Relaxed structures: CdMg3S3Se

In CdMg3S3Se, every Cd atom was replaced by Be or Zn. Each began in the structure of CdMg3S3Se, and the atoms and the lattice relaxed within its symmetry.

CdMg3S3Se (R3m), relaxed in LDA (Quantum ESPRESSO):
{"group": "R3m", "cell": {"a": 4.036, "c": 39.474}, "sites": [["Cd", "3a", 0, 0, 0.7497], ["Mg", "3a", 0, 0, 0.2527], ["Mg", "3a", 0, 0, 0.498], ["Mg", "3a", 0, 0, 0.9996], ["S", "3a", 0, 0, 0.0608], ["S", "3a", 0, 0, 0.314], ["S", "3a", 0, 0, 0.8129], ["Se", "3a", 0, 0, 0.5624]]}

BeMg3S3Se (R3m), relaxed in r2SCAN (our DFT code):
{"group": "R3m", "cell": {"a": 3.907, "c": 38.888}, "sites": [["Be", "3a", 0, 0, 0.249], ["Mg", "3a", 0, 0, 0.5066], ["Mg", "3a", 0, 0, 0.7469], ["Mg", "3a", 0, 0, 0.9946], ["S", "3a", 0, 0, 0.1957], ["S", "3a", 0, 0, 0.6843], ["S", "3a", 0, 0, 0.9317], ["Se", "3a", 0, 0, 0.4411]]}

BeMg3S3Se (R3m), relaxed in LDA (Quantum ESPRESSO):
{"group": "R3m", "cell": {"a": 3.845, "c": 38.544}, "sites": [["Be", "3a", 0, 0, 0.2495], ["Mg", "3a", 0, 0, 0.5066], ["Mg", "3a", 0, 0, 0.7466], ["Mg", "3a", 0, 0, 0.9942], ["S", "3a", 0, 0, 0.1962], ["S", "3a", 0, 0, 0.6842], ["S", "3a", 0, 0, 0.9314], ["Se", "3a", 0, 0, 0.4414]]}

ZnMg3S3Se (R3m), relaxed in r2SCAN (our DFT code):
{"group": "R3m", "cell": {"a": 3.999, "c": 39.378}, "sites": [["Mg", "3a", 0, 0, 0.0025], ["Mg", "3a", 0, 0, 0.2529], ["Mg", "3a", 0, 0, 0.4957], ["S", "3a", 0, 0, 0.0648], ["S", "3a", 0, 0, 0.3151], ["S", "3a", 0, 0, 0.8087], ["Se", "3a", 0, 0, 0.5609], ["Zn", "3a", 0, 0, 0.7495]]}

ZnMg3S3Se (R3m), relaxed in PBEsol (our DFT code):
{"group": "R3m", "cell": {"a": 3.983, "c": 39.327}, "sites": [["Mg", "3a", 0, 0, 0.0028], ["Mg", "3a", 0, 0, 0.2531], ["Mg", "3a", 0, 0, 0.4955], ["S", "3a", 0, 0, 0.0651], ["S", "3a", 0, 0, 0.3152], ["S", "3a", 0, 0, 0.8083], ["Se", "3a", 0, 0, 0.5606], ["Zn", "3a", 0, 0, 0.7493]]}

ZnMg3S3Se (R3m), relaxed in LDA (SIESTA):
{"group": "R3m", "cell": {"a": 3.972, "c": 39.204}, "sites": [["Mg", "3a", 0, 0, 0.5046], ["Mg", "3a", 0, 0, 0.747], ["Mg", "3a", 0, 0, 0.9971], ["S", "3a", 0, 0, 0.1916], ["S", "3a", 0, 0, 0.6848], ["S", "3a", 0, 0, 0.9348], ["Se", "3a", 0, 0, 0.4394], ["Zn", "3a", 0, 0, 0.2507]]}

ZnMg3S3Se (R3m), held on the lattice of CdMg3S3Se, relaxed in r2SCAN (our DFT code):
{"group": "R3m", "cell": {"a": 4.092, "c": 40.094}, "sites": [["Mg", "3a", 0, 0, 0.0024], ["Mg", "3a", 0, 0, 0.2527], ["Mg", "3a", 0, 0, 0.4955], ["S", "3a", 0, 0, 0.0648], ["S", "3a", 0, 0, 0.315], ["S", "3a", 0, 0, 0.8088], ["Se", "3a", 0, 0, 0.5611], ["Zn", "3a", 0, 0, 0.7497]]}

ZnMg3S3Se (R3m), held on the lattice of CdMg3S3Se, relaxed in PBEsol (our DFT code):
{"group": "R3m", "cell": {"a": 4.078, "c": 39.908}, "sites": [["Mg", "3a", 0, 0, 0.5047], ["Mg", "3a", 0, 0, 0.7472], ["Mg", "3a", 0, 0, 0.9974], ["S", "3a", 0, 0, 0.1915], ["S", "3a", 0, 0, 0.6848], ["S", "3a", 0, 0, 0.9348], ["Se", "3a", 0, 0, 0.4391], ["Zn", "3a", 0, 0, 0.2504]]}
